Relaxed structures: LaScO3

In LaScO3, every La atom was replaced by Y, Gd or Bi. Each began in the structure of LaScO3, and the atoms and the lattice relaxed within its symmetry.

GdScO3 (P3m1), held on the lattice of LaScO3, spin-polarized, relaxed in PBE (VASP):
{"group": "P3m1", "cell": {"a": 3.711, "c": 5.944}, "sites": [["Gd", "1b", "1/3", "2/3", 0.7874], ["O", "1a", 0, 0, 0.6272], ["O", "1b", "1/3", "2/3", 0.3164], ["O", "1c", "2/3", "1/3", 0.9797], ["Sc", "1a", 0, 0, 0.2892]]}
